Bi4SeSTe4 (Pm)

This crystal was built from Sb2SeTe2 (P2/m; itself made from Sb2Te3 by substitution) by replacing 50% of the Se by S in an ordered pattern, then replacing Sb by Bi.

Method
VASP relaxed the cell in HSE06+D3, with PBE PAW potentials (S, Se, Te_GW, Bi_d), a 450 eV cutoff, Gaussian smearing of 0.02 eV, 25% exact exchange screened at 0.2 1/Å, and energies, forces and stresses corrected to twice the k-points along each axis by r2SCAN's change. A copy was also relaxed with r2SCAN+D3(BJ) (VASP).

Computing times, on virtual CPUs of a shared Intel Xeon server
Method | k-points | One run
HSE06+D3 (VASP) | 3×5×2 | 11 min on 16 CPUs
r2SCAN+D3(BJ) (VASP) | 3×6×2 | 3.1 min on 2 CPUs
OFR2 (VASP) | 3×6×2 | 4.1 min on 1 CPU
r2SCAN+rVV10 (VASP) | 3×6×2 | 7.8 min on 1 CPU
sX-LDA (VASP) | 2×3×1 | 4.6 min on 2 CPUs
One run is the wall time to compute the 10-atom cell from scratch, at fixed geometry with those k-points, plus any analysis of its bands, orbitals and charges, which differs between methods. Semilocal runs correct the energies, forces and stresses of HSE06+D3 (VASP) for a coarse k-mesh, and a single run's time leaves them out.

Spin-orbit coupling is left out of the properties listed below, though the crystal holds Bi and Te. The formation energy's elemental references include the S8 molecule. HSE06+D3 (VASP): In tests on layered crystals, this functional mostly had a layer's own lattice within 1%, but put the layers 2 to 3% too far apart. The HSE06+D3 k-mesh is coarse, which can put its gap about 0.05 eV off.

Structure
data_Bi4SeSTe4
_symmetry_space_group_name_H-M 'Pm'
_symmetry_Int_Tables_number 6
_cell_length_a 7.392
_cell_length_b 4.277
_cell_length_c 10.515
_cell_angle_alpha 90
_cell_angle_beta 102.09
_cell_angle_gamma 90
loop_
_atom_site_label
_atom_site_fract_x
_atom_site_fract_y
_atom_site_fract_z
S1 0.7651 0 0.3291
Se1 0.2279 0 0.6569
Bi1 0.6031 0 0.7971
Bi2 0.4045 0 0.2075
Bi3 0.1099 0.5 0.8005
Bi4 0.8857 0.5 0.2021
Te1 0.0001 0 0.0041
Te2 0.2788 0.5 0.3738
Te3 0.7243 0.5 0.6283
Te4 0.5005 0.5 0.0005

Properties
Method | Band gap (eV) | Formation energy (eV/atom) | Volume per atom (Å³)
HSE06+D3 | 0.98 | n/a | 32.51
r2SCAN+D3(BJ) | 0.77 | −0.300 | 32.78

In HSE06+D3 the conduction edge is mainly Bi p. The machine-learned potential PET-OMAD-S+D3(BJ) disagrees on the volume per atom, giving 29.51 Å³. Local-orbital LDA in the program PySCF disagrees on the band gap, giving 0.45 eV.

Stability
At 0 K, the machine-learned potential PET-OMAD-S+D3(BJ) finds no imaginary vibration in a supercell of 80 atoms.